Relaxed structures from a DFT study of P on N's site in Si2ON2 (Cmc21)

They can include metastable forms and reference structures, such as a clean host or a free molecule. Learned potentials proposed many of the starting structures, and made any amorphous part.

A periodic cell (N31O16PSi32, charge -4), relaxed in HSE06:
80
Lattice="8.8846 -5.5009 0 -8.8846 -5.5009 0 0 -5.5009 -9.712" pbc="T T T"
Si -2.885 -12.958 -9.693
Si 2.92 -12.919 -9.671
Si -1.579 -10.189 -9.672
Si 1.594 -10.163 -9.702
Si -2.822 -7.405 -9.7
Si 2.825 -7.382 -9.665
Si 7.483 -10.12 -9.633
O -4.453 -12.592 -9.51
O 4.497 -12.522 -9.504
Si -7.438 -10.101 -9.485
O 0.002 -9.885 -9.455
N -2.544 -14.455 -8.952
N 7.024 -11.701 -8.992
N 2.608 -14.388 -8.91
N -1.956 -11.704 -8.927
N 1.983 -11.653 -8.932
N -2.514 -8.945 -8.943
N 2.491 -8.924 -8.935
N -6.947 -11.691 -8.831
P -8.787 -9.822 -7.672
Si -1.564 -11.832 -7.256
Si 1.613 -11.768 -7.256
Si 6.046 -9.134 -7.262
Si -2.91 -9.046 -7.251
Si 2.875 -9.034 -7.258
Si -1.387 -6.282 -7.321
O 4.448 -9.357 -7.078
Si -6.119 -9.06 -7.142
Si 1.35 -6.338 -7.102
O 0.023 -12.01 -7.014
O -4.469 -9.382 -6.996
O -0.064 -7.242 -7.045
N -2.424 -13.115 -6.499
N 2.575 -12.928 -6.501
N -1.995 -10.334 -6.507
N 1.961 -10.269 -6.488
N 2.543 -7.579 -6.477
N -2.525 -7.545 -6.537
N 6.682 -10.465 -6.387
Si 1.645 -4.83 -5.317
Si -2.882 -7.409 -4.875
Si -1.518 -4.742 -4.851
Si -1.586 -10.165 -4.844
Si 1.585 -10.152 -4.813
Si 2.919 -7.451 -4.826
Si 6.103 -7.474 -4.826
Si -6.03 -7.415 -4.811
O 0.074 -4.511 -4.721
O -0.007 -9.851 -4.616
O 4.526 -7.247 -4.587
O -4.442 -7.088 -4.542
N -1.931 -11.68 -4.08
N -6.458 -8.923 -4.145
N -2.507 -8.931 -4.085
N 2.129 -6.148 -4.081
N 1.96 -11.646 -4.044
N 2.492 -8.935 -4.021
N 6.551 -8.945 -4.049
N -1.935 -6.219 -4.05
Si 1.654 -6.31 -2.462
Si 2.79 -3.552 -2.491
Si -2.906 -9.101 -2.405
Si -1.526 -6.373 -2.404
Si 7.307 -6.282 -2.383
Si -2.784 -3.592 -2.409
Si 2.906 -9.1 -2.342
Si -7.271 -6.256 -2.347
O 0.011 -12.027 -2.189
O -4.502 -9.306 -2.228
O 4.52 -9.347 -2.232
O 0.063 -6.646 -2.232
N 1.95 -4.812 -1.657
N -2.125 -10.376 -1.611
N -6.469 -7.593 -1.627
N -2.458 -7.598 -1.642
N 2.537 -7.557 -1.635
N 6.482 -7.61 -1.648
N -1.92 -4.865 -1.634
N 2.162 -10.377 -1.527
O 0.027 -9.669 -0.621

A periodic cell (N31O16PSi32, charge +2), relaxed in DD-RSH-CAM:
80
Lattice="8.8846 -5.5009 0 -8.8846 -5.5009 0 0 -5.5009 -9.712" pbc="T T T"
Si -2.814 -12.949 -9.682
Si -1.567 -10.186 -9.705
Si 7.367 -10.174 -9.7
Si -2.811 -7.409 -9.694
O 0.068 -15.408 -9.524
O -4.395 -12.705 -9.457
O 4.499 -12.589 -9.501
O 0.014 -9.93 -9.48
N 2.654 -14.442 -9.152
N -6.871 -11.695 -8.997
N 2.015 -11.703 -8.972
N -2.383 -14.427 -8.903
N -1.973 -11.666 -8.922
N 6.967 -11.662 -8.907
N -2.421 -8.908 -8.931
N 2.447 -8.917 -8.931
Si -5.825 -9.08 -7.532
Si 1.478 -6.761 -7.536
Si -1.582 -11.821 -7.267
Si 1.545 -11.823 -7.341
Si 2.945 -9.156 -7.298
Si -2.765 -9.075 -7.275
Si 6.078 -9.061 -7.251
Si -1.604 -6.28 -7.24
O 0.002 -12.094 -7.083
O -4.363 -9.378 -7.067
O 4.501 -9.371 -7.087
O 0.039 -6.459 -7.032
P -7.778 -9.299 -6.666
N 2.296 -13.275 -6.542
N -2.455 -13.07 -6.487
N 2.045 -10.403 -6.53
N -1.935 -10.331 -6.493
N -2.397 -7.588 -6.495
N 2.464 -7.643 -6.544
N 6.933 -10.316 -6.434
Si 1.605 -10.213 -4.864
Si 2.841 -7.414 -4.859
Si -1.549 -10.2 -4.826
Si -6.034 -7.501 -4.831
Si -2.867 -7.475 -4.841
Si 5.98 -7.409 -4.835
O -4.468 -7.258 -4.814
O 0.036 -9.947 -4.663
O 4.4 -7.083 -4.707
Si -1.687 -4.687 -4.735
Si 1.385 -4.598 -4.634
O -0.161 -4.452 -4.233
N -1.979 -11.685 -4.068
N 1.999 -11.717 -4.118
N -2.44 -8.944 -4.065
N 2.49 -8.933 -4.128
N 6.302 -8.91 -4.061
N 1.905 -6.163 -4.144
N -6.434 -8.937 -4.011
N -2.087 -6.195 -4.036
Si 2.883 -9.076 -2.462
Si 1.541 -6.327 -2.452
Si -2.829 -9.094 -2.397
Si -7.294 -6.352 -2.449
Si -1.598 -6.333 -2.397
Si 7.336 -6.336 -2.415
Si -2.883 -3.561 -2.382
Si 2.915 -3.597 -2.381
O 0.028 -12.128 -2.233
O -4.407 -9.371 -2.19
O 4.434 -9.326 -2.157
O -0.017 -6.608 -2.215
N 1.989 -10.346 -1.723
N -6.374 -7.586 -1.665
N 2.491 -7.554 -1.741
N 1.984 -4.846 -1.664
N -1.933 -10.343 -1.638
N -2.447 -7.604 -1.626
N 6.455 -7.579 -1.634
N -1.991 -4.832 -1.641
Si 2.953 -7.383 -0.112
Si -7.266 -4.672 -0.079
Si 1.572 -4.698 -0.013
Si 2.951 -1.965 -0.039

A periodic cell (N31O16PSi32, charge +1, net moment 1 μB), relaxed in DD-RSH-CAM:
80
Lattice="8.8846 -5.5009 0 -8.8846 -5.5009 0 0 -5.5009 -9.712" pbc="T T T"
Si -2.81 -12.941 -9.688
Si -1.568 -10.176 -9.71
Si 7.338 -10.194 -9.695
O 0.037 -15.445 -9.459
O -4.387 -12.672 -9.484
O 4.456 -12.634 -9.523
O 0.008 -9.876 -9.52
N 2.53 -14.379 -9.052
N -6.911 -11.727 -9.036
N 1.996 -11.64 -8.98
N 2.496 -8.904 -8.951
N -2.398 -14.427 -8.919
N -1.933 -11.674 -8.931
N 6.868 -11.662 -8.93
N -2.454 -8.92 -8.931
Si 1.404 -6.649 -7.49
Si -5.867 -8.87 -7.436
Si -1.532 -11.833 -7.27
Si 1.61 -11.764 -7.313
Si -2.829 -9.1 -7.272
Si 2.947 -9.085 -7.295
Si 6.1 -9.088 -7.262
O -0.127 -7.007 -7.252
Si -1.633 -6.393 -7.284
O 0.052 -12.093 -7.07
O -4.417 -9.412 -7.092
O 4.515 -9.361 -7.064
P -7.409 -10.154 -6.653
N 2.593 -12.968 -6.565
N 2.476 -7.582 -6.556
N -2.409 -13.096 -6.497
N -1.953 -10.346 -6.504
N 1.995 -10.287 -6.539
N -2.554 -7.592 -6.494
N -1.857 -4.856 -6.489
Si 1.588 -10.158 -4.874
Si -6.006 -7.408 -4.857
Si 2.84 -7.391 -4.875
Si 5.99 -7.425 -4.854
Si -1.56 -10.207 -4.839
Si -2.883 -7.476 -4.817
Si -1.655 -4.701 -4.774
O 0.014 -9.922 -4.659
O 4.413 -7.092 -4.713
O -4.447 -7.215 -4.571
Si 1.399 -4.606 -4.532
O -0.149 -4.369 -4.247
N -1.971 -11.7 -4.076
N 1.992 -11.654 -4.114
N -2.443 -8.956 -4.069
N 2.464 -8.891 -4.112
N 6.295 -8.943 -4.095
N -2.015 -6.212 -4.061
N 1.933 -6.157 -4.07
N -6.442 -8.88 -4.047
Si -2.826 -9.098 -2.404
Si 2.859 -9.053 -2.45
Si -7.287 -6.316 -2.447
Si -1.588 -6.331 -2.403
Si 1.557 -6.317 -2.403
Si 7.336 -6.345 -2.42
Si -2.894 -3.574 -2.409
Si 2.924 -3.55 -2.41
O 0.031 -12.116 -2.231
O -4.406 -9.369 -2.207
O 4.419 -9.316 -2.18
O -0.01 -6.576 -2.185
N 1.969 -10.311 -1.693
N -6.349 -7.553 -1.688
N 6.445 -7.595 -1.653
N 2.476 -7.549 -1.703
N 1.978 -4.798 -1.683
N -1.936 -10.351 -1.644
N -2.431 -7.607 -1.635
N -2.01 -4.839 -1.649
Si 2.89 -7.369 -0.074
Si -7.279 -4.681 -0.032
Si 1.579 -4.644 -0.017
Si -2.856 -1.929 -0.003
Si 2.942 -1.935 -0.043

A periodic cell (N31O16PSi32), relaxed in DD-RSH-CAM:
80
Lattice="8.8846 -5.5009 0 -8.8846 -5.5009 0 0 -5.5009 -9.712" pbc="T T T"
Si -2.822 -12.96 -9.679
Si -1.57 -10.194 -9.698
Si 7.34 -10.202 -9.701
Si -2.837 -7.437 -9.706
O 0.034 -15.42 -9.577
O -4.399 -12.685 -9.491
O 4.48 -12.613 -9.544
O 0.006 -9.903 -9.515
N 2.569 -14.385 -9.063
N -6.91 -11.703 -9.014
N 2.013 -11.642 -8.975
N 2.491 -8.905 -8.955
N -2.405 -14.448 -8.909
N -1.939 -11.693 -8.922
N 6.903 -11.677 -8.923
N -2.46 -8.937 -8.926
Si -5.935 -8.937 -7.392
Si 1.427 -6.488 -7.403
Si -1.521 -11.847 -7.263
Si 1.635 -11.762 -7.306
Si -2.86 -9.117 -7.267
Si 2.92 -9.044 -7.293
Si -1.61 -6.41 -7.266
Si 6.087 -9.107 -7.249
O -0.099 -6.987 -7.204
O 0.067 -12.069 -7.071
O -4.439 -9.422 -7.084
O 4.494 -9.323 -7.069
P -7.694 -9.956 -6.749
N 2.633 -12.946 -6.569
N -2.389 -13.116 -6.489
N -1.966 -10.362 -6.5
N 1.993 -10.268 -6.538
N -2.547 -7.615 -6.49
N 2.482 -7.542 -6.55
N -1.923 -4.892 -6.462
Si 1.593 -10.149 -4.874
Si -6.008 -7.412 -4.865
Si 2.855 -7.377 -4.878
Si -1.56 -10.214 -4.839
Si -2.887 -7.486 -4.817
Si 6.01 -7.443 -4.849
Si -1.636 -4.724 -4.762
O 0.013 -9.921 -4.655
O 4.437 -7.112 -4.702
Si 1.413 -4.617 -4.654
O -4.446 -7.224 -4.556
O -0.136 -4.44 -4.219
N -1.961 -11.71 -4.075
N 1.999 -11.645 -4.116
N -2.45 -8.97 -4.066
N 6.325 -8.953 -4.081
N -6.464 -8.878 -4.062
N 2.47 -8.882 -4.112
N 1.962 -6.143 -4.079
N -2.02 -6.231 -4.048
Si -2.849 -9.107 -2.404
Si 2.869 -9.038 -2.449
Si -7.278 -6.3 -2.448
Si -1.579 -6.35 -2.396
Si 1.567 -6.3 -2.421
Si 7.337 -6.347 -2.418
Si -2.876 -3.584 -2.402
Si 2.89 -3.544 -2.425
O 0.035 -12.084 -2.234
O -4.431 -9.353 -2.223
O 4.433 -9.301 -2.189
O 0.001 -6.589 -2.189
N 1.998 -10.306 -1.696
N -6.367 -7.547 -1.683
N 2.487 -7.533 -1.704
N 1.974 -4.794 -1.675
N -1.981 -10.37 -1.641
N -2.429 -7.625 -1.626
N 6.476 -7.612 -1.643
N -2.012 -4.86 -1.637
Si 2.911 -7.374 -0.065
Si -7.265 -4.667 -0.03
Si 1.585 -4.65 -0.011
Si 2.914 -1.925 -0.028

A periodic cell (N31O16PSi32, charge -1, net moment 1 μB), relaxed in DD-RSH-CAM:
80
Lattice="8.8846 -5.5009 0 -8.8846 -5.5009 0 0 -5.5009 -9.712" pbc="T T T"
Si 1.589 -10.14 -9.704
Si 2.89 -7.387 -9.702
O -0.002 -15.42 -9.588
O -4.41 -12.659 -9.516
O 4.479 -12.663 -9.548
O 0.003 -9.925 -9.528
N -2.47 -14.47 -8.966
N 2.501 -14.365 -9.009
N -6.918 -11.658 -8.958
N 6.888 -11.713 -8.997
N -2.475 -8.971 -8.957
N -1.934 -11.719 -8.95
N 2.037 -11.622 -8.946
N 2.441 -8.865 -8.93
Si 1.355 -6.439 -7.358
Si -1.527 -11.87 -7.289
Si 1.64 -11.759 -7.28
Si -2.886 -9.137 -7.293
Si 6.028 -9.134 -7.294
Si -5.997 -8.975 -7.331
Si 2.858 -8.999 -7.271
O -0.153 -6.996 -7.278
Si -1.67 -6.412 -7.321
O 0.065 -12.066 -7.085
O -4.465 -9.435 -7.107
O 4.427 -9.236 -7.089
N 6.793 -10.449 -6.55
P 1.056 -4.431 -6.609
N -2.387 -13.146 -6.537
N 2.632 -12.94 -6.535
N -1.981 -10.383 -6.529
N 1.971 -10.254 -6.517
N -2.559 -7.645 -6.525
N 2.415 -7.507 -6.513
Si -1.583 -10.23 -4.866
Si 1.578 -10.139 -4.853
Si 6.042 -7.509 -4.885
Si 2.859 -7.367 -4.858
Si -1.368 -4.735 -4.859
Si -2.843 -7.454 -4.845
Si -5.962 -7.385 -4.839
O -0.009 -9.939 -4.657
O 4.459 -7.191 -4.725
O -4.399 -7.145 -4.558
Si 1.421 -4.573 -4.527
N -1.966 -11.733 -4.113
N 2.02 -11.625 -4.092
N -2.473 -8.977 -4.101
N 6.43 -9.002 -4.144
N 2.435 -8.864 -4.09
N -1.892 -6.247 -4.1
N -6.374 -8.848 -4.023
N 2.034 -6.116 -4.03
O -0.023 -4.372 -3.835
Si 7.331 -6.364 -2.454
Si -2.833 -3.623 -2.484
Si -2.831 -9.095 -2.432
Si 2.886 -9.038 -2.44
Si -7.277 -6.286 -2.431
Si -1.521 -6.348 -2.438
Si 1.604 -6.292 -2.39
Si 2.919 -3.516 -2.38
O 4.459 -9.321 -2.274
O 0.033 -12.07 -2.249
O -4.405 -9.312 -2.17
O 0.047 -6.611 -2.136
N -1.981 -10.381 -1.687
N 2.006 -10.295 -1.665
N -2.4 -7.618 -1.663
N 6.472 -7.64 -1.693
N 2.512 -7.541 -1.674
N -2.005 -4.883 -1.66
N -6.387 -7.528 -1.643
N 2.026 -4.789 -1.635
Si -2.834 -7.465 -0.01
Si 2.902 -7.382 -0.029
Si -1.573 -4.718 -0.014
Si 7.305 -4.72 -0.025
Si -7.296 -4.646 -0.002
Si -2.843 -1.979 -0.043

A periodic cell (N31O16PSi32, charge -2), relaxed in DD-RSH-CAM:
80
Lattice="8.8846 -5.5009 0 -8.8846 -5.5009 0 0 -5.5009 -9.712" pbc="T T T"
Si -2.886 -12.978 -9.654
Si -7.304 -10.152 -9.662
Si -1.616 -10.226 -9.674
Si 2.823 -7.403 -9.658
Si 7.261 -10.257 -9.632
O -0.027 -15.469 -9.466
O -4.47 -12.723 -9.492
O -0.029 -9.97 -9.542
Si -3.128 -7.484 -9.508
N 2.485 -14.322 -9.046
N 1.979 -11.644 -8.959
N -2.487 -14.466 -8.879
N -1.989 -11.733 -8.901
N 6.778 -11.71 -8.851
N -2.448 -8.993 -8.91
N 2.387 -8.9 -8.92
N -6.875 -11.606 -8.834
O -4.201 -7.743 -7.993
Si -5.508 -8.619 -7.557
Si 1.55 -11.836 -7.305
Si 2.792 -9.062 -7.262
Si -1.564 -11.861 -7.238
Si -2.885 -9.129 -7.225
Si 5.97 -9.104 -7.225
Si -1.617 -6.368 -7.22
O 0.005 -12.224 -7.123
O 4.375 -9.323 -7.067
O -0.016 -6.495 -7.124
Si 1.577 -6.22 -7.12
P -4.661 -10.246 -6.56
N -2.464 -13.121 -6.454
N 2.438 -13.063 -6.538
N -1.772 -10.356 -6.479
N 1.897 -10.333 -6.519
N 2.416 -7.589 -6.464
N 6.802 -10.382 -6.447
N -2.274 -7.693 -6.38
Si 1.564 -4.816 -5.002
Si -6.038 -7.529 -4.883
Si 1.57 -10.255 -4.833
Si -1.547 -10.245 -4.799
Si -2.858 -7.53 -4.811
Si 2.865 -7.497 -4.818
Si 6.022 -7.484 -4.788
Si -1.622 -4.741 -4.805
O -4.453 -7.285 -4.659
O -0.025 -4.53 -4.719
O 4.438 -7.309 -4.566
O 0.021 -10.008 -4.499
N 1.999 -11.743 -4.075
N -6.534 -8.989 -4.114
N 2.456 -9.002 -4.09
N 1.979 -6.228 -4.092
N -2.012 -11.722 -4.013
N -2.422 -8.988 -4.004
N 6.442 -8.965 -4.008
N -2.074 -6.212 -4.029
Si 1.488 -6.317 -2.471
Si 2.809 -3.597 -2.453
Si -2.892 -9.137 -2.373
Si 2.809 -9.101 -2.419
Si -7.335 -6.351 -2.412
Si -1.672 -6.354 -2.384
O -4.491 -9.343 -2.254
O -0.083 -6.532 -2.256
Si 7.256 -6.398 -2.33
Si -2.892 -3.572 -2.34
O -0.024 -12.095 -2.207
O 4.392 -9.302 -2.202
N 2.247 -7.632 -1.738
N 1.948 -4.853 -1.666
N -2.037 -10.391 -1.579
N 1.964 -10.371 -1.628
N -6.467 -7.607 -1.625
N -2.486 -7.644 -1.602
N -2.088 -4.897 -1.6
N 6.456 -7.658 -1.532
O 4.335 -6.948 -0.43
Si 2.807 -7.347 -0.16
Si 1.546 -4.67 -0.006

A periodic cell (N31O16PSi32, charge -3, net moment 1 μB), relaxed in DD-RSH-CAM:
80
Lattice="8.8846 -5.5009 0 -8.8846 -5.5009 0 0 -5.5009 -9.712" pbc="T T T"
Si -1.614 -10.229 -9.665
Si 1.556 -10.189 -9.706
Si 2.836 -7.448 -9.71
Si -2.877 -12.992 -9.644
Si 7.269 -10.266 -9.624
Si -7.298 -10.188 -9.648
O -0.029 -15.462 -9.497
O -4.457 -12.754 -9.504
O -0.024 -9.988 -9.536
Si -3.132 -7.486 -9.486
N 2.521 -14.348 -9.071
N -6.911 -11.705 -8.979
N 1.98 -11.667 -8.952
N -2.478 -14.476 -8.865
N -1.986 -11.74 -8.894
N -2.438 -8.994 -8.899
N 2.414 -8.929 -8.933
N 6.774 -11.711 -8.835
O -4.208 -7.774 -7.995
Si -5.534 -8.66 -7.554
Si 1.564 -11.829 -7.295
Si 2.781 -8.999 -7.257
Si -1.558 -11.86 -7.227
Si -2.9 -9.126 -7.217
Si 5.968 -9.106 -7.21
Si -1.594 -6.369 -7.206
Si 1.577 -6.035 -7.213
O 0.014 -12.213 -7.113
O 4.37 -9.294 -7.052
O -0.011 -6.513 -7.118
N 2.444 -13.064 -6.533
N -1.764 -10.355 -6.474
N 1.9 -10.308 -6.525
P -4.647 -10.244 -6.526
N 2.41 -7.506 -6.498
N -2.46 -13.12 -6.443
N 6.805 -10.381 -6.426
N -2.284 -7.688 -6.373
Si 1.544 -4.807 -4.958
Si -6.04 -7.54 -4.874
Si -1.546 -10.249 -4.795
Si 1.575 -10.242 -4.839
Si -2.863 -7.536 -4.804
Si 2.835 -7.454 -4.846
Si 5.998 -7.479 -4.782
Si -1.632 -4.739 -4.777
O -4.454 -7.288 -4.641
O 4.419 -7.288 -4.57
O -0.055 -4.518 -4.6
O 0.022 -10.015 -4.495
N 2.002 -11.734 -4.087
N -6.537 -8.976 -4.08
N 2.451 -8.978 -4.108
N -2.016 -11.726 -4.007
N -2.414 -8.991 -3.994
N 6.404 -8.965 -4.001
N -2.087 -6.218 -4.011
N 1.96 -6.231 -4.043
Si 2.821 -3.612 -2.453
Si -2.885 -9.151 -2.365
Si 2.791 -9.095 -2.431
Si -7.323 -6.354 -2.418
Si -1.678 -6.358 -2.371
Si 1.481 -6.323 -2.442
Si 7.264 -6.411 -2.325
Si -2.908 -3.571 -2.331
O -0.016 -12.12 -2.219
O -4.478 -9.376 -2.245
O 4.377 -9.295 -2.196
O -0.093 -6.534 -2.212
N 1.948 -10.363 -1.652
N -6.431 -7.62 -1.668
N 2.243 -7.638 -1.722
N -2.032 -10.405 -1.573
N -2.479 -7.658 -1.592
N -2.103 -4.9 -1.589
N 1.953 -4.859 -1.649
N 6.457 -7.664 -1.523
O 4.343 -6.933 -0.422
Si 2.82 -7.364 -0.154

A periodic cell (N31O16PSi32, charge -4), relaxed in DD-RSH-CAM:
80
Lattice="8.8846 -5.5009 0 -8.8846 -5.5009 0 0 -5.5009 -9.712" pbc="T T T"
Si -2.886 -12.961 -9.691
Si 2.92 -12.93 -9.672
Si -1.578 -10.195 -9.673
Si 1.602 -10.177 -9.699
Si -2.817 -7.41 -9.699
Si 2.822 -7.397 -9.659
Si 7.472 -10.131 -9.63
O -4.457 -12.648 -9.539
O 4.5 -12.584 -9.54
Si -7.436 -10.116 -9.472
O 0.007 -9.951 -9.496
N 6.987 -11.689 -8.974
N -2.518 -14.444 -8.944
N 2.592 -14.387 -8.905
N -1.99 -11.693 -8.916
N 2.018 -11.652 -8.921
N -2.468 -8.932 -8.931
N 2.463 -8.925 -8.92
N -6.924 -11.695 -8.817
P -8.762 -9.815 -7.662
Si -1.565 -11.816 -7.256
Si 1.616 -11.766 -7.254
Si 6.05 -9.115 -7.259
Si 2.877 -9.035 -7.252
Si -1.394 -6.262 -7.314
Si -2.892 -9.027 -7.25
O 0.023 -11.952 -7.062
O 4.454 -9.3 -7.108
Si -6.099 -9.054 -7.143
O -0.07 -7.2 -7.072
Si 1.35 -6.339 -7.096
O -4.452 -9.31 -7.032
N -2.399 -13.107 -6.49
N 2.537 -12.942 -6.489
N -2.013 -10.329 -6.496
N 1.999 -10.285 -6.475
N 2.509 -7.599 -6.462
N -2.496 -7.539 -6.521
N 6.672 -10.448 -6.379
Si 1.636 -4.848 -5.303
Si -2.879 -7.416 -4.87
Si -1.583 -10.174 -4.841
Si 1.594 -10.168 -4.81
Si 2.911 -7.464 -4.823
Si 6.094 -7.476 -4.827
Si -6.035 -7.432 -4.809
Si -1.524 -4.742 -4.845
O 0.065 -4.564 -4.718
O 0 -9.919 -4.65
O 4.517 -7.297 -4.624
O -4.444 -7.154 -4.578
N -1.97 -11.673 -4.07
N -6.482 -8.925 -4.128
N -2.468 -8.923 -4.074
N 2.141 -6.156 -4.07
N 1.996 -11.646 -4.032
N 2.466 -8.935 -4.01
N 6.561 -8.937 -4.043
N -1.972 -6.206 -4.038
Si 1.651 -6.303 -2.457
Si 2.794 -3.545 -2.483
Si -2.899 -9.086 -2.402
Si -1.534 -6.354 -2.403
Si 7.307 -6.271 -2.385
Si -2.79 -3.575 -2.408
O 4.514 -9.282 -2.25
O -4.494 -9.243 -2.257
Si 2.9 -9.094 -2.338
O 0.055 -6.579 -2.254
Si -7.272 -6.252 -2.346
O 0.01 -11.987 -2.237
N -2.137 -10.37 -1.61
N -6.496 -7.596 -1.613
N -2.431 -7.595 -1.632
N 2.5 -7.563 -1.625
N 6.508 -7.606 -1.639
N -1.956 -4.861 -1.625
N 1.992 -4.821 -1.644
N 2.173 -10.378 -1.525
O 0.027 -9.774 -0.602

A periodic cell (N31O16PSi32, charge -1, net moment 1 μB), relaxed in HSE06:
80
Lattice="8.8846 -5.5009 0 -8.8846 -5.5009 0 0 -5.5009 -9.712" pbc="T T T"
Si 2.859 -12.878 -9.704
Si 1.55 -10.119 -9.701
O -4.435 -12.592 -9.568
O -0.042 -15.343 -9.512
O 4.445 -12.611 -9.495
O -0.035 -9.841 -9.478
N -2.491 -14.479 -9.013
N 2.435 -14.376 -8.955
N -1.934 -11.733 -8.98
N 6.958 -11.735 -8.968
N -6.971 -11.622 -9.017
N -2.544 -8.983 -8.963
N 2.507 -8.9 -8.966
N 1.974 -11.613 -8.941
Si -1.578 -11.902 -7.296
Si 1.59 -11.744 -7.272
Si 3.092 -9.169 -7.347
Si 6.108 -9.182 -7.326
Si -2.924 -9.132 -7.292
Si -6.085 -9.017 -7.28
Si -1.535 -6.407 -7.294
Si 1.566 -6.249 -7.325
O 4.59 -9.794 -7.231
O 0.041 -6.765 -7.066
O 0.024 -12.046 -7.046
O -4.515 -9.378 -7.046
N -2.374 -13.21 -6.558
N -2.036 -10.4 -6.552
P 3.436 -7.158 -6.618
N 2.507 -12.993 -6.53
N -7.107 -10.191 -6.547
N 2 -10.233 -6.525
N -2.487 -7.632 -6.541
N -1.841 -4.895 -6.542
Si -1.606 -10.259 -4.891
Si 1.574 -10.102 -4.862
Si -2.859 -7.473 -4.87
Si 5.796 -7.478 -4.869
Si -6.012 -7.377 -4.856
Si -1.595 -4.695 -4.851
Si 1.509 -4.623 -4.843
O -0.029 -9.882 -4.694
O -4.427 -7.121 -4.619
Si 3.023 -7.309 -4.545
O -0.05 -4.32 -4.521
N -1.967 -11.767 -4.16
N 1.978 -11.614 -4.107
N -2.515 -8.994 -4.128
N 6.292 -9.011 -4.12
N -6.432 -8.88 -4.108
N -1.931 -6.235 -4.117
N 2.433 -8.865 -4.046
N 1.896 -6.105 -4.043
O 4.461 -7.074 -3.815
Si -2.896 -9.128 -2.459
Si 7.278 -6.389 -2.491
Si 2.835 -9.042 -2.395
Si -1.605 -6.357 -2.437
Si -7.332 -6.291 -2.448
Si 1.519 -6.272 -2.385
Si -2.928 -3.609 -2.445
Si 2.836 -3.542 -2.436
O -0.015 -12.14 -2.247
O -4.48 -9.387 -2.212
O 4.39 -9.411 -2.112
O -0.036 -6.629 -2.133
N -2 -10.391 -1.709
N 1.893 -10.28 -1.687
N -2.492 -7.629 -1.703
N 6.425 -7.637 -1.669
N -6.416 -7.533 -1.684
N -2.014 -4.865 -1.678
N 1.907 -4.765 -1.655
N 2.439 -7.531 -1.643
Si -2.865 -7.465 -0.03
Si -1.604 -4.711 -0.013
Si 7.289 -4.728 -0.048
Si -7.351 -4.621 -0.027
Si -2.869 -1.964 -0.015
Si 2.86 -1.88 -0.013
